Relaxed structures: Pd7InSb2

Films of Pd7InSb2 with (100) faces were cut to different thicknesses. Each has the bulk's composition, and bare surfaces. Indices refer to the conventional cell of the ordered crystal (I4/mmm). The in-plane lattice was held at the bulk's, and all atoms relaxed.

Pd7InSb2 (I4/mmm), relaxed in PBEsol:
{"group": "I4/mmm", "cell": {"a": 4.002, "c": 21.881}, "sites": [["In", "2b", 0, 0, 0.5], ["Pd", "2a", 0, 0, 0], ["Pd", "4d", 0, 0.5, 0.25], ["Pd", "8g", 0, 0.5, 0.0904], ["Sb", "4e", 0, 0, 0.1685]]}

The (100) surface of Pd7InSb2 (I4/mmm), 4.0 Å film, relaxed in r2SCAN:
20
Lattice="21.9598 0 0 0 4.0391 0 0 0 15.0008" pbc="T T F"
In 0 2.02 6.148
Pd 1.823 0 6.172
Pd 20.136 0 6.172
Pd 5.87 0 6.694
Pd 16.089 0 6.694
Sb 7.431 2.02 6.805
Pd 10.98 2.02 6.831
Sb 14.529 2.02 6.805
Pd 9.021 0 6.864
Pd 12.938 0 6.864
Pd 1.959 2.02 8.137
Pd 20.001 2.02 8.137
Pd 0 0 8.17
Sb 3.549 0 8.195
Sb 18.411 0 8.195
Pd 5.11 2.02 8.307
Pd 16.85 2.02 8.307
Pd 9.157 2.02 8.829
Pd 12.803 2.02 8.829
In 10.98 0 8.852

The (100) surface of Pd7InSb2 (I4/mmm), 4.0 Å film, relaxed in PBEsol:
20
Lattice="21.8812 0 0 0 4.0017 0 0 0 15.0008" pbc="T T F"
Pd 1.803 0 6.047
Pd 20.078 0 6.047
In 0 2.001 5.981
Pd 5.893 0 6.72
Pd 15.988 0 6.72
Sb 7.443 2.001 6.93
Sb 14.438 2.001 6.93
Pd 9.033 0 6.994
Pd 12.848 0 6.994
Pd 10.941 2.001 6.969
Pd 0 0 8.031
Pd 1.908 2.001 8.007
Pd 19.974 2.001 8.007
Sb 3.498 0 8.071
Sb 18.384 0 8.071
Pd 5.048 2.001 8.28
Pd 16.833 2.001 8.28
In 10.941 0 9.02
Pd 9.138 2.001 8.954
Pd 12.744 2.001 8.954

The (100) surface of Pd7InSb2 (I4/mmm), 6.0 Å film, relaxed in r2SCAN:
30
Lattice="21.9598 0 0 0 4.0391 0 0 0 17.0016" pbc="T T F"
Sb 7.374 2.02 6.388
Sb 14.586 2.02 6.388
Pd 8.977 0 6.534
Pd 12.983 0 6.534
In 0 2.02 6.506
Pd 1.878 0 6.58
Pd 20.081 0 6.58
Pd 10.98 2.02 6.598
Pd 5.789 0 6.659
Pd 16.171 0 6.659
Pd 0 0 8.501
Sb 3.793 0 8.501
In 10.98 0 8.501
Sb 18.167 0 8.501
Pd 2.084 2.02 8.501
Pd 5.546 2.02 8.501
Pd 8.934 2.02 8.501
Pd 13.026 2.02 8.501
Pd 16.413 2.02 8.501
Pd 19.876 2.02 8.501
Pd 5.789 0 10.343
Pd 16.171 0 10.343
Pd 1.878 0 10.421
Pd 20.081 0 10.421
Pd 10.98 2.02 10.404
Pd 8.977 0 10.467
Pd 12.983 0 10.467
In 0 2.02 10.496
Sb 7.374 2.02 10.614
Sb 14.586 2.02 10.614

The (100) surface of Pd7InSb2 (I4/mmm), 6.0 Å film, relaxed in PBEsol:
30
Lattice="21.8812 0 0 0 4.0017 0 0 0 17.0016" pbc="T T F"
Sb 7.353 2.001 6.399
Sb 14.529 2.001 6.399
Pd 8.957 0 6.549
Pd 12.924 0 6.549
In 0 2.001 6.505
Pd 1.875 0 6.6
Pd 20.006 0 6.6
Pd 10.941 2.001 6.607
Pd 5.77 0 6.677
Pd 16.111 0 6.677
Pd 0 0 8.501
Sb 3.779 0 8.501
In 10.941 0 8.501
Sb 18.102 0 8.501
Pd 2.06 2.001 8.501
Pd 5.538 2.001 8.501
Pd 8.909 2.001 8.501
Pd 12.972 2.001 8.501
Pd 16.343 2.001 8.501
Pd 19.821 2.001 8.501
Pd 5.77 0 10.324
Pd 16.111 0 10.324
Pd 1.875 0 10.402
Pd 20.006 0 10.402
Pd 10.941 2.001 10.395
Pd 8.957 0 10.453
Pd 12.924 0 10.453
In 0 2.001 10.497
Sb 7.353 2.001 10.603
Sb 14.529 2.001 10.603

The (100) surface of Pd7InSb2 (I4/mmm), 8.0 Å film, relaxed in r2SCAN:
40
Lattice="21.9598 0 0 0 4.0391 0 0 0 19.0024" pbc="T T F"
In 0 2.02 6.436
Sb 7.499 2.02 6.387
Sb 14.46 2.02 6.387
Pd 1.814 0 6.455
Pd 20.146 0 6.455
Pd 5.94 0 6.629
Pd 16.019 0 6.629
Pd 9.052 0 6.652
Pd 12.908 0 6.652
Pd 10.98 2.02 6.843
Sb 3.823 0 8.22
Sb 18.137 0 8.22
Pd 2.082 2.02 8.382
Pd 19.878 2.02 8.382
Pd 0 0 8.489
Pd 5.635 2.02 8.508
Pd 16.325 2.02 8.508
In 10.98 0 8.65
Pd 8.828 2.02 8.673
Pd 13.132 2.02 8.673
Pd 2.152 0 10.329
Pd 19.808 0 10.329
In 0 2.02 10.352
Pd 5.345 0 10.495
Pd 16.615 0 10.495
Pd 10.98 2.02 10.513
Pd 8.898 0 10.621
Pd 13.062 0 10.621
Sb 7.157 2.02 10.782
Sb 14.803 2.02 10.782
Pd 0 0 12.16
Pd 1.928 2.02 12.35
Pd 5.039 2.02 12.373
Pd 16.92 2.02 12.373
Pd 20.032 2.02 12.35
Pd 9.166 2.02 12.547
Pd 12.794 2.02 12.547
Sb 3.481 0 12.616
In 10.98 0 12.566
Sb 18.479 0 12.616

The (100) surface of Pd7InSb2 (I4/mmm), 8.0 Å film, relaxed in PBEsol:
40
Lattice="21.8812 0 0 0 4.0017 0 0 0 19.0024" pbc="T T F"
In 0 2.001 6.434
Sb 7.487 2.001 6.4
Sb 14.394 2.001 6.4
Pd 1.812 0 6.479
Pd 20.069 0 6.479
Pd 5.936 0 6.668
Pd 9.036 0 6.676
Pd 12.846 0 6.676
Pd 15.945 0 6.668
Pd 10.941 2.001 6.864
Sb 3.813 0 8.224
Sb 18.068 0 8.224
Pd 2.067 2.001 8.386
Pd 19.815 2.001 8.386
Pd 0 0 8.485
Pd 5.631 2.001 8.521
Pd 16.25 2.001 8.521
In 10.941 0 8.67
Pd 8.799 2.001 8.684
Pd 13.083 2.001 8.684
Pd 2.142 0 10.318
Pd 19.739 0 10.318
In 0 2.001 10.333
Pd 5.31 0 10.481
Pd 16.571 0 10.481
Pd 10.941 2.001 10.517
Pd 8.874 0 10.616
Pd 13.007 0 10.616
Sb 7.127 2.001 10.778
Sb 14.754 2.001 10.778
Pd 0 0 12.138
Pd 1.905 2.001 12.326
Pd 5.004 2.001 12.335
Pd 16.877 2.001 12.335
Pd 19.976 2.001 12.326
Pd 9.128 2.001 12.523
Pd 12.753 2.001 12.523
Sb 3.453 0 12.603
In 10.941 0 12.568
Sb 18.428 0 12.603
